Relaxed structures: ZrCoBi

Films of ZrCoBi with (110) faces were cut to different thicknesses. Each has the bulk's composition, and bare surfaces. The in-plane lattice was held at the bulk's, and all atoms relaxed.

The (110) surface of ZrCoBi (F-43m), 4.3 Å film, relaxed in PBEsol (VASP):
6
Lattice="4.3417 0 0 0 6.14 0 0 0 15.1708" pbc="T T F"
Bi 2.171 6.122 6.18
Co 0 1.556 6.74
Zr 2.171 3.067 6.771
Co 2.171 4.626 8.431
Zr 0 6.137 8.4
Bi 0 3.052 8.991

The (110) surface of ZrCoBi (F-43m), 6.5 Å film, relaxed in PBEsol (VASP):
9
Lattice="4.3417 0 0 0 6.14 0 0 0 17.3417" pbc="T T F"
Bi 2.171 6.037 6.28
Zr 2.171 2.986 6.621
Co 0 1.574 6.679
Zr 0 0.16 8.671
Bi 0 3.237 8.671
Co 2.171 4.574 8.671
Co 0 1.574 10.663
Zr 2.171 2.986 10.721
Bi 2.171 6.037 11.062

The (110) surface of ZrCoBi (F-43m), 8.7 Å film, relaxed in PBEsol (VASP):
12
Lattice="4.3417 0 0 0 6.14 0 0 0 19.5125" pbc="T T F"
Bi 2.171 6.049 6.239
Co 0 1.567 6.705
Zr 2.171 3.005 6.67
Zr 0 0.063 8.559
Co 2.171 4.595 8.605
Bi 0 3.141 8.784
Bi 2.171 0.071 10.728
Co 0 1.525 10.908
Zr 2.171 3.133 10.954
Co 2.171 4.637 12.807
Zr 0 6.075 12.843
Bi 0 2.979 13.273

The (110) surface of ZrCoBi (F-43m), 10.9 Å film, relaxed in PBEsol (VASP):
15
Lattice="4.3417 0 0 0 6.14 0 0 0 21.6833" pbc="T T F"
Bi 2.171 6.032 6.255
Co 0 1.551 6.69
Zr 2.171 2.987 6.653
Zr 0 0.091 8.6
Co 2.171 4.588 8.628
Bi 0 3.163 8.73
Co 0 1.571 10.842
Zr 2.171 3.056 10.842
Bi 2.171 6.133 10.842
Bi 0 3.163 12.953
Zr 0 0.091 13.084
Co 2.171 4.588 13.056
Co 0 1.551 14.993
Zr 2.171 2.987 15.03
Bi 2.171 6.032 15.429
